Relaxed structures from a DFT study of InGaZnO4 (R3m) with Zr on 6.25% of the In sites (7.7×10²⁰ cm⁻³); crystal with Ga and Zn in separate layers, periodic array of neutral dopants, at the undoped r2SCAN lattice

They can include metastable forms, forms that only their symmetry keeps from distorting, and reference structures, such as a clean host or a free molecule. Many lattices were held, and may come from another functional.

A doped cell (16 Ga, 15 In, 64 O, 16 Zn and 1 Zr atoms), relaxed in r2SCAN on the undoped crystal's lattice:
112
Lattice="-6.6213 3.8228 8.5883 6.6213 3.8228 8.5883 0 7.6456 -8.5883" pbc="T T T"
O 0.002 7.641 -6.09
O -0.005 3.82 -4.111
O -1.629 6.675 -4.109
O 1.655 6.696 -4.111
O -0.029 9.541 -4.097
O 3.311 9.54 -4.117
O -3.311 9.587 -4.109
In 0.027 7.644 -3.009
O -0.003 5.736 -1.976
O -1.762 8.54 -2.046
O 1.656 8.618 -1.971
Zn -1.672 8.592 -0.052
Zn 0 5.734 0.002
Zn 1.661 8.605 -0.003
Zn 4.96 8.605 -0.003
Zn -3.311 11.468 0.002
O -1.674 4.779 0.53
O -3.311 7.646 0.55
O -0.01 7.662 0.53
O -4.975 10.496 0.53
O -1.646 10.496 0.53
O 0.002 1.912 0.555
O 1.659 4.776 0.554
O 3.311 7.644 0.555
O 1.695 10.536 0.566
O 4.926 10.536 0.566
Ga -0.001 1.911 2.526
O -1.658 2.871 2.498
O 1.651 2.864 2.529
Ga -1.661 4.785 2.516
Ga 1.652 4.78 2.519
O -3.311 5.736 2.513
O -0.008 5.739 2.479
O 3.311 5.74 2.529
Ga -3.311 7.646 2.52
Ga -0.008 7.647 2.516
Ga 3.311 7.647 2.526
O -4.964 8.6 2.513
O -1.657 8.6 2.513
O 1.65 8.601 2.498
O 4.971 8.601 2.498
Ga -4.963 10.505 2.516
Ga -1.658 10.505 2.516
Ga 1.637 10.502 2.502
Ga 4.984 10.502 2.502
O -3.311 11.459 2.479
O -0.002 11.464 2.498
O 3.311 11.468 2.758
O -4.971 4.775 4.477
O -1.651 4.775 4.477
O 1.641 4.787 4.471
O 4.981 4.787 4.471
O -3.311 7.646 4.475
O 0.005 7.643 4.477
O 3.311 7.679 4.491
O -1.655 10.518 4.477
O 1.629 10.498 4.48
O 0.029 13.363 4.491
Zr 3.311 11.468 5.303
In 1.654 2.867 5.519
In -3.311 5.738 5.54
In 3.311 5.735 5.519
In -4.963 8.599 5.54
In -1.659 8.599 5.54
In -1.643 2.891 5.58
In -0.002 5.735 5.557
In 1.64 8.578 5.58
In 4.981 8.578 5.58
In -3.311 11.466 5.557
In -0.027 11.467 5.58
O 3.311 9.68 6.542
O 1.762 12.363 6.542
O -3.311 3.819 6.613
O 0.015 3.816 6.617
O 3.311 3.823 6.566
O -4.967 6.69 6.606
O -1.655 6.69 6.606
O 1.669 6.681 6.617
O 4.952 6.681 6.617
O -3.311 9.558 6.606
O 0.003 9.559 6.613
O -1.656 12.441 6.617
Zn 3.311 3.823 8.501
Zn 3.311 9.577 8.537
Zn 1.672 12.414 8.537
Zn 0.007 3.826 8.585
Zn 6.615 3.826 8.585
Zn -4.964 6.691 8.572
Zn -1.657 6.691 8.572
Zn 1.656 6.683 8.585
Zn 4.965 6.683 8.585
Zn -3.311 9.555 8.572
Zn 0 9.557 8.59
O -3.311 5.738 9.142
O -0.002 5.735 9.143
O -1.659 8.599 9.142
O 1.674 8.602 9.118
O 0.01 11.485 9.118
O 3.311 5.689 9.155
Ga -3.311 5.73 11.107
Ga 0.001 5.734 11.114
Ga 3.311 5.755 11.09
O -1.651 6.687 11.117
O 1.658 6.694 11.086
Ga -1.652 8.603 11.107
Ga 1.661 8.608 11.104
O 0.008 9.562 11.067
Ga 0.008 11.47 11.104
In -1.654 6.689 14.107
In 0.002 9.558 14.145
In 1.643 6.714 14.168
O -0.015 7.638 15.206
